Relaxed structures: CaSnO3

In CaSnO3, one Sn atom in 8 was replaced by Pd, Hf or Ir. All runs used one cell of 40 atoms, in which the atoms and the lattice relaxed.

Pd substituting for Sn in CaSnO3 (R-3), 1 in 8, relaxed in r2SCAN:
{"group": "R3", "cell": {"a": 10.971, "c": 15.273}, "sites": [["Ca", "3a", 0, 0, 0.1371], ["Ca", "3a", 0, 0, 0.8598], ["Ca", "9b", 0.0043, 0.5, 0.1374], ["Ca", "9b", 0.1661, 0.831, 0.1972], ["O", "9b", 0.0081, 0.8132, 0.0757], ["O", "9b", 0.0088, 0.8565, 0.7402], ["O", "9b", 0.009, 0.3132, 0.0768], ["O", "9b", 0.0233, 0.1709, 0.5944], ["O", "9b", 0.0294, 0.6759, 0.5889], ["O", "9b", 0.1473, 0.4697, 0.5892], ["O", "9b", 0.1569, 0.0171, 0.2574], ["O", "9b", 0.1768, 0.1478, 0.4093], ["Pd", "3a", 0, 0, 0.661], ["Sn", "3a", 0, 0, 0.3451], ["Sn", "9b", 0.0008, 0.4999, 0.6544], ["Sn", "9b", 0.0029, 0.5018, 0.3448]]}

Pd substituting for Sn in CaSnO3 (R-3), 1 in 8, relaxed in PBEsol:
{"group": "R3", "cell": {"a": 10.97, "c": 15.197}, "sites": [["Ca", "3a", 0, 0, 0.137], ["Ca", "3a", 0, 0, 0.8598], ["Ca", "9b", 0.0043, 0.5, 0.1372], ["Ca", "9b", 0.1664, 0.8309, 0.1976], ["O", "9b", 0.0072, 0.8564, 0.7403], ["O", "9b", 0.0085, 0.8137, 0.0765], ["O", "9b", 0.0095, 0.3137, 0.0777], ["O", "9b", 0.0229, 0.1701, 0.5942], ["O", "9b", 0.0294, 0.6762, 0.5878], ["O", "9b", 0.1477, 0.4695, 0.5883], ["O", "9b", 0.1564, 0.0162, 0.2567], ["O", "9b", 0.1773, 0.1484, 0.4102], ["Pd", "3a", 0, 0, 0.6609], ["Sn", "3a", 0, 0, 0.3456], ["Sn", "9b", 0.0008, 0.4999, 0.6539], ["Sn", "9b", 0.0032, 0.502, 0.3452]]}

Pd substituting for Sn in CaSnO3 (R-3), 1 in 8, relaxed in r2SCAN+D3(BJ):
{"group": "R3", "cell": {"a": 10.943, "c": 15.195}, "sites": [["Ca", "3a", 0, 0, 0.137], ["Ca", "3a", 0, 0, 0.8598], ["Ca", "9b", 0.0046, 0.5001, 0.1374], ["Ca", "9b", 0.1661, 0.831, 0.1972], ["O", "9b", 0.0082, 0.8133, 0.076], ["O", "9b", 0.0084, 0.8562, 0.7404], ["O", "9b", 0.0089, 0.3131, 0.0771], ["O", "9b", 0.0234, 0.1709, 0.5941], ["O", "9b", 0.0294, 0.6759, 0.5886], ["O", "9b", 0.1474, 0.4698, 0.589], ["O", "9b", 0.1569, 0.0169, 0.2571], ["O", "9b", 0.1769, 0.1478, 0.4096], ["Pd", "3a", 0, 0, 0.6609], ["Sn", "3a", 0, 0, 0.3453], ["Sn", "9b", 0.0008, 0.4999, 0.6542], ["Sn", "9b", 0.0029, 0.502, 0.3449]]}

Pd substituting for Sn in CaSnO3 (R-3), 1 in 8, relaxed in HSE06:
{"group": "R3", "cell": {"a": 10.944, "c": 15.304}, "sites": [["Ca", "3a", 0, 0, 0.137], ["Ca", "3a", 0, 0, 0.8601], ["Ca", "9b", 0.0038, 0.5, 0.1373], ["Ca", "9b", 0.1665, 0.8311, 0.1973], ["O", "9b", 0.0077, 0.8128, 0.0751], ["O", "9b", 0.0088, 0.3133, 0.0762], ["O", "9b", 0.009, 0.8574, 0.7395], ["O", "9b", 0.0228, 0.1696, 0.5953], ["O", "9b", 0.0292, 0.676, 0.5894], ["O", "9b", 0.147, 0.4696, 0.5897], ["O", "9b", 0.1572, 0.0172, 0.2579], ["O", "9b", 0.1765, 0.1479, 0.4088], ["Pd", "3a", 0, 0, 0.6615], ["Sn", "3a", 0, 0, 0.3448], ["Sn", "9b", 0.0008, 0.5001, 0.6546], ["Sn", "9b", 0.0033, 0.5019, 0.3444]]}

Hf substituting for Sn in CaSnO3 (R-3), 1 in 8, relaxed in r2SCAN:
{"group": "R3", "cell": {"a": 11.017, "c": 15.288}, "sites": [["Ca", "3a", 0, 0, 0.138], ["Ca", "3a", 0, 0, 0.8621], ["Ca", "9b", 0.1659, 0.3338, 0.1956], ["Ca", "9b", 0.1669, 0.8307, 0.4707], ["Hf", "3a", 0, 0, 0.651], ["O", "9b", 0.0102, 0.3167, 0.0757], ["O", "9b", 0.0106, 0.8161, 0.0765], ["O", "9b", 0.022, 0.864, 0.7431], ["O", "9b", 0.027, 0.6766, 0.5914], ["O", "9b", 0.0302, 0.1782, 0.5894], ["O", "9b", 0.1497, 0.4738, 0.5914], ["O", "9b", 0.1568, 0.0178, 0.2574], ["O", "9b", 0.1762, 0.1494, 0.4094], ["Sn", "3a", 0, 0, 0.3459], ["Sn", "9b", 0.1667, 0.833, 0.9878], ["Sn", "9b", 0.1673, 0.335, 0.6793]]}

Hf substituting for Sn in CaSnO3 (R-3), 1 in 8, relaxed in PBEsol:
{"group": "R3", "cell": {"a": 11.016, "c": 15.215}, "sites": [["Ca", "3a", 0, 0, 0.1379], ["Ca", "3a", 0, 0, 0.8621], ["Ca", "9b", 0.1659, 0.3343, 0.1958], ["Ca", "9b", 0.1667, 0.8304, 0.4706], ["Hf", "3a", 0, 0, 0.6505], ["O", "9b", 0.0104, 0.3175, 0.0764], ["O", "9b", 0.0112, 0.8166, 0.0774], ["O", "9b", 0.021, 0.8643, 0.7435], ["O", "9b", 0.0267, 0.677, 0.5907], ["O", "9b", 0.0303, 0.178, 0.5886], ["O", "9b", 0.1504, 0.4739, 0.5906], ["O", "9b", 0.1563, 0.0169, 0.2567], ["O", "9b", 0.1768, 0.1501, 0.4102], ["Sn", "3a", 0, 0, 0.3464], ["Sn", "9b", 0.1668, 0.833, 0.9874], ["Sn", "9b", 0.1673, 0.3348, 0.6798]]}

Hf substituting for Sn in CaSnO3 (R-3), 1 in 8, relaxed in r2SCAN+D3(BJ):
{"group": "R3", "cell": {"a": 10.991, "c": 15.209}, "sites": [["Ca", "3a", 0, 0, 0.1379], ["Ca", "3a", 0, 0, 0.8622], ["Ca", "9b", 0.1659, 0.3338, 0.1956], ["Ca", "9b", 0.1669, 0.8306, 0.4706], ["Hf", "3a", 0, 0, 0.6508], ["O", "9b", 0.0103, 0.3169, 0.0759], ["O", "9b", 0.0107, 0.8162, 0.0768], ["O", "9b", 0.022, 0.8641, 0.7434], ["O", "9b", 0.027, 0.6767, 0.5912], ["O", "9b", 0.0301, 0.1783, 0.5891], ["O", "9b", 0.1498, 0.4739, 0.5911], ["O", "9b", 0.1568, 0.0177, 0.2572], ["O", "9b", 0.1763, 0.1496, 0.4097], ["Sn", "3a", 0, 0, 0.3461], ["Sn", "9b", 0.1667, 0.8329, 0.9877], ["Sn", "9b", 0.1673, 0.335, 0.6795]]}

Hf substituting for Sn in CaSnO3 (R-3), 1 in 8, relaxed in HSE06:
{"group": "R3", "cell": {"a": 11.0, "c": 15.321}, "sites": [["Ca", "3a", 0, 0, 0.1379], ["Ca", "3a", 0, 0, 0.8624], ["Ca", "9b", 0.1659, 0.3334, 0.1956], ["Ca", "9b", 0.1669, 0.831, 0.4707], ["Hf", "3a", 0, 0, 0.6515], ["O", "9b", 0.0099, 0.3164, 0.0752], ["O", "9b", 0.0104, 0.816, 0.076], ["O", "9b", 0.0219, 0.8635, 0.7426], ["O", "9b", 0.027, 0.6763, 0.5919], ["O", "9b", 0.03, 0.1784, 0.5898], ["O", "9b", 0.1496, 0.474, 0.5919], ["O", "9b", 0.1571, 0.018, 0.258], ["O", "9b", 0.176, 0.1492, 0.4089], ["Sn", "3a", 0, 0, 0.3456], ["Sn", "9b", 0.1667, 0.833, 0.9881], ["Sn", "9b", 0.1674, 0.3351, 0.679]]}

Ir substituting for Sn in CaSnO3 (R-3), 1 in 8, spin-polarized, relaxed in r2SCAN (doubtful: the run may have ended in a false, metastable or unconverged electronic or spin state):
{"group": "R3", "cell": {"a": 10.989, "c": 15.245}, "sites": [["Ca", "3a", 0, 0, 0.1375], ["Ca", "3a", 0, 0, 0.8586], ["Ca", "9b", 0.0038, 0.5007, 0.1375], ["Ca", "9b", 0.1672, 0.8313, 0.1974], ["Ir", "3a", 0, 0, 0.6606], ["O", "9b", 0.0087, 0.3137, 0.0767], ["O", "9b", 0.0095, 0.8557, 0.7395], ["O", "9b", 0.0096, 0.8147, 0.076], ["O", "9b", 0.0253, 0.1712, 0.5941], ["O", "9b", 0.0288, 0.6753, 0.5889], ["O", "9b", 0.148, 0.4708, 0.5893], ["O", "9b", 0.1567, 0.0165, 0.2576], ["O", "9b", 0.1768, 0.1475, 0.4096], ["Sn", "3a", 0, 0, 0.3455], ["Sn", "9b", 0.0005, 0.4994, 0.6543], ["Sn", "9b", 0.0007, 0.5012, 0.345]]}

Ir substituting for Sn in CaSnO3 (R-3), 1 in 8, spin-polarized, relaxed in PBEsol:
{"group": "R3", "cell": {"a": 10.991, "c": 15.163}, "sites": [["Ca", "3a", 0, 0, 0.1375], ["Ca", "3a", 0, 0, 0.8583], ["Ca", "9b", 0.0039, 0.5008, 0.1374], ["Ca", "9b", 0.1675, 0.8312, 0.1978], ["Ir", "3a", 0, 0, 0.6605], ["O", "9b", 0.0075, 0.8554, 0.7394], ["O", "9b", 0.0093, 0.3143, 0.0776], ["O", "9b", 0.0101, 0.8153, 0.0768], ["O", "9b", 0.0248, 0.1701, 0.594], ["O", "9b", 0.0288, 0.6754, 0.5878], ["O", "9b", 0.1485, 0.4706, 0.5883], ["O", "9b", 0.1561, 0.0155, 0.2569], ["O", "9b", 0.1774, 0.1481, 0.4105], ["Sn", "3a", 0, 0, 0.3461], ["Sn", "9b", 0.0005, 0.4993, 0.6538], ["Sn", "9b", 0.0008, 0.5014, 0.3455]]}

Ir substituting for Sn in CaSnO3 (R-3), 1 in 8, spin-polarized, relaxed in r2SCAN+D3(BJ) (doubtful: the run may have ended in a false, metastable or unconverged electronic or spin state):
{"group": "R3", "cell": {"a": 10.962, "c": 15.165}, "sites": [["Ca", "3a", 0, 0, 0.1374], ["Ca", "3a", 0, 0, 0.8586], ["Ca", "9b", 0.004, 0.5007, 0.1375], ["Ca", "9b", 0.1672, 0.8313, 0.1974], ["Ir", "3a", 0, 0, 0.6604], ["O", "9b", 0.0086, 0.3137, 0.077], ["O", "9b", 0.0092, 0.8554, 0.7397], ["O", "9b", 0.0097, 0.8148, 0.0763], ["O", "9b", 0.0255, 0.1713, 0.5938], ["O", "9b", 0.0288, 0.6752, 0.5887], ["O", "9b", 0.1482, 0.4709, 0.589], ["O", "9b", 0.1566, 0.0163, 0.2574], ["O", "9b", 0.1769, 0.1475, 0.4099], ["Sn", "3a", 0, 0, 0.3457], ["Sn", "9b", 0.0006, 0.4994, 0.6541], ["Sn", "9b", 0.0007, 0.5013, 0.3452]]}
